Crystal record: Ru3VO6 (R3)

This crystal was built from Ti3VO6 (R3; itself made from Ti2O3 by substitution) by replacing Ti by Ru.

Structure relaxed by PBEsol in the program Quantum ESPRESSO. Relaxed separately: the machine-learned potential CHGNet 0.3.0 and rev-vdW-DF2 (VASP).

Computing times, on virtual CPUs of a shared server
Method | k-points | One run
PBEsol (Quantum ESPRESSO) | 7×7×7 | 81 s on 8 CPUs
rev-vdW-DF2 (VASP) | 7×7×7 | not given
CHGNet 0.3.0 | n/a | under 1 s on 1 CPU
One run is the wall time to compute the 10-atom cell from scratch, at fixed geometry with those k-points, plus any analysis of its bands, orbitals and charges, which differs between methods.

A machine-learned potential finds that this structure, once disturbed, distorts and gains at least 16 meV per atom. The properties listed below are for a state without spin. A further run found that under PBEsol a magnetic state lies lower, so the missing moment comes from the set-up and isn't that functional's prediction. The density of states is a broadened average over interpolated bands, and can be 20% or more from the value at the Fermi level itself.

The crystal is trigonal (R3). Its primitive cell in extended XYZ format, in Å:
10
Lattice="2.3553 -1.3598 5.1734 0 2.7197 5.1734 -2.3553 -1.3598 5.1734" pbc="T T T"
O 0.782 -1.475 6.435
O -1.668 0.061 6.435
O 0.887 1.415 6.435
O -0.752 1.362 9.105
O 1.556 -0.03 9.105
O -0.803 -1.332 9.105
Ru 0 0 13.05
Ru 0 0 5.325
Ru 0 0 2.429
V 0 0 10.177

Property | Method and value
Formation energy (eV/atom) | PBEsol gives −1.222
Volume per atom (Å³) | PBEsol gives 9.94, CHGNet 0.3.0 gives 10.59, rev-vdW-DF2 gives 10.20
Density of states at E_F (states/eV per atom) | PBEsol gives 0.64, rev-vdW-DF2 gives 0.69

It has no band gap in PBEsol, and the states at the Fermi level are mainly Ru d.

At 0 K, CHGNet 0.3.0 finds it unstable against strain.